Relaxed structures: La2AuSb4

One point defect at a time was put into La2AuSb4: Au vacancy; Sb-on-Au antisite. The perfect cell has 28 atoms. Its lattice was held, and the atoms relaxed.

La2AuSb4 (P-4m2), relaxed in r2SCAN (VASP):
{"group": "P-4m2", "cell": {"a": 4.504, "c": 10.091}, "sites": [["Au", "1a", 0, 0, 0], ["La", "2g", 0, 0.5, 0.2397], ["Sb", "1c", 0.5, 0.5, 0.5], ["Sb", "1d", 0, 0, 0.5], ["Sb", "2g", 0, 0.5, 0.8501]]}

La2AuSb4 (P-4m2), relaxed in MS0 (VASP):
{"group": "P-4m2", "cell": {"a": 4.471, "c": 9.965}, "sites": [["Au", "1a", 0, 0, 0], ["La", "2g", 0, 0.5, 0.2396], ["Sb", "1c", 0.5, 0.5, 0.5], ["Sb", "1d", 0, 0, 0.5], ["Sb", "2g", 0, 0.5, 0.8501]]}

A neutral Au vacancy in La2AuSb4 (P-4m2), 28-atom cell, relaxed in r2SCAN (VASP):
{"group": "I-4m2", "cell": {"a": 9.007, "c": 20.183}, "sites": [["Au", "2b", 0, 0, 0.5], ["Au", "4f", 0, 0.5, 0.5063], ["La", "8i", 0, 0.2497, 0.6178], ["La", "8i", 0, 0.2521, 0.1216], ["Sb", "2c", 0, 0.5, 0.25], ["Sb", "2d", 0, 0.5, 0.75], ["Sb", "4e", 0, 0, 0.2519], ["Sb", "8h", 0.2478, 0.2522, 0.75], ["Sb", "8i", 0, 0.2214, 0.9455], ["Sb", "8i", 0, 0.2517, 0.4241]]}

A neutral Au vacancy in La2AuSb4 (P-4m2), 28-atom cell, relaxed in PBEsol (VASP):
{"group": "I-4m2", "cell": {"a": 8.936, "c": 19.591}, "sites": [["Au", "2b", 0, 0, 0.5], ["Au", "4f", 0, 0.5, 0.5035], ["La", "8i", 0, 0.2508, 0.1217], ["La", "8i", 0, 0.2523, 0.6171], ["Sb", "2c", 0, 0.5, 0.25], ["Sb", "2d", 0, 0.5, 0.75], ["Sb", "4e", 0, 0, 0.2528], ["Sb", "8h", 0.2476, 0.2524, 0.75], ["Sb", "8i", 0, 0.222, 0.9437], ["Sb", "8i", 0, 0.251, 0.4205]]}

A neutral Au vacancy in La2AuSb4 (P-4m2), 28-atom cell, relaxed in MS0 (VASP):
{"group": "I-4m2", "cell": {"a": 8.942, "c": 19.93}, "sites": [["Au", "2b", 0, 0, 0.5], ["Au", "4f", 0, 0.5, 0.5052], ["La", "8i", 0, 0.2504, 0.6174], ["La", "8i", 0, 0.2519, 0.1225], ["Sb", "2c", 0, 0.5, 0.25], ["Sb", "2d", 0, 0.5, 0.75], ["Sb", "4e", 0, 0, 0.2529], ["Sb", "8h", 0.2477, 0.2523, 0.75], ["Sb", "8i", 0, 0.219, 0.9477], ["Sb", "8i", 0, 0.2515, 0.4241]]}

A neutral Sb-on-Au antisite in La2AuSb4 (P-4m2), 28-atom cell, relaxed in r2SCAN (VASP):
{"group": "I-4m2", "cell": {"a": 9.007, "c": 20.183}, "sites": [["Au", "2b", 0, 0, 0.5], ["Au", "4f", 0, 0.5, 0.5059], ["La", "8i", 0, 0.2405, 0.6204], ["La", "8i", 0, 0.2577, 0.1258], ["Sb", "2a", 0, 0, 0], ["Sb", "2c", 0, 0.5, 0.25], ["Sb", "2d", 0, 0.5, 0.75], ["Sb", "4e", 0, 0, 0.2512], ["Sb", "8h", 0.2499, 0.2501, 0.25], ["Sb", "8i", 0, 0.2514, 0.9124], ["Sb", "8i", 0, 0.2538, 0.4262]]}

A neutral Sb-on-Au antisite in La2AuSb4 (P-4m2), 28-atom cell, relaxed in PBEsol (VASP):
{"group": "I-4m2", "cell": {"a": 8.936, "c": 19.591}, "sites": [["Au", "2b", 0, 0, 0.5], ["Au", "4f", 0, 0.5, 0.5053], ["La", "8i", 0, 0.2411, 0.6201], ["La", "8i", 0, 0.2559, 0.1245], ["Sb", "2a", 0, 0, 0], ["Sb", "2c", 0, 0.5, 0.25], ["Sb", "2d", 0, 0.5, 0.75], ["Sb", "4e", 0, 0, 0.2506], ["Sb", "8h", 0.2496, 0.2504, 0.25], ["Sb", "8i", 0, 0.2537, 0.4233], ["Sb", "8i", 0, 0.254, 0.9079]]}

A neutral Sb-on-Au antisite in La2AuSb4 (P-4m2), 28-atom cell, relaxed in MS0 (VASP):
{"group": "I-4m2", "cell": {"a": 8.942, "c": 19.93}, "sites": [["Au", "2b", 0, 0, 0.5], ["Au", "4f", 0, 0.5, 0.506], ["La", "8i", 0, 0.2402, 0.6205], ["La", "8i", 0, 0.2564, 0.1251], ["Sb", "2a", 0, 0, 0], ["Sb", "2c", 0, 0.5, 0.25], ["Sb", "2d", 0, 0.5, 0.75], ["Sb", "4e", 0, 0, 0.2502], ["Sb", "8h", 0.2497, 0.2503, 0.25], ["Sb", "8i", 0, 0.2543, 0.4268], ["Sb", "8i", 0, 0.255, 0.9104]]}
